Relaxed structures: Zr6Au2Cu

Shear strain was applied to Zr6Au2Cu between [010] and [100]. The strain is the decrease of the right angle between them, in hundredths of a radian. Indices refer to the conventional cell of the ordered crystal (C2/m). On the tetragonal axes of the simpler crystal in which Cu and Au aren't told apart, [010] is of the type <110> and [100] is of the type <110>. Only the atoms relaxed in the strained cells.

Zr6Au2Cu (C2/m), +1.2% shear strain between [010] and [100], relaxed in PBE (VASP):
{"group": "P-1", "cell": {"a": 4.634, "b": 6.252, "c": 7.301, "alpha": 110.55, "beta": 107.81, "gamma": 90.25}, "sites": [["Au", "2i", 0.165, 0.9983, 0.3289], ["Cu", "1d", 0.5, 0, 0], ["Zr", "2i", 0.0532, 0.3164, 0.1064], ["Zr", "2i", 0.2827, 0.6817, 0.5652], ["Zr", "2i", 0.3884, 0.3183, 0.7766]]}

Zr6Au2Cu (C2/m), +2.4% shear strain between [010] and [100], relaxed in PBE (VASP):
{"group": "P-1", "cell": {"a": 4.634, "b": 6.252, "c": 7.275, "alpha": 110.54, "beta": 107.19, "gamma": 90.51}, "sites": [["Au", "2i", 0.1657, 0.9982, 0.3289], ["Cu", "1d", 0.5, 0, 0], ["Zr", "2i", 0.0532, 0.3163, 0.1064], ["Zr", "2i", 0.2827, 0.6817, 0.5652], ["Zr", "2i", 0.3884, 0.3183, 0.7766]]}

Zr6Au2Cu (C2/m), +3.6% shear strain between [010] and [100], relaxed in PBE (VASP):
{"group": "P-1", "cell": {"a": 4.635, "b": 6.252, "c": 7.249, "alpha": 110.53, "beta": 106.57, "gamma": 90.76}, "sites": [["Au", "2i", 0.1661, 0.9982, 0.3288], ["Cu", "1d", 0.5, 0, 0], ["Zr", "2i", 0.0532, 0.3163, 0.1064], ["Zr", "2i", 0.2828, 0.6817, 0.5652], ["Zr", "2i", 0.3885, 0.3182, 0.7766]]}
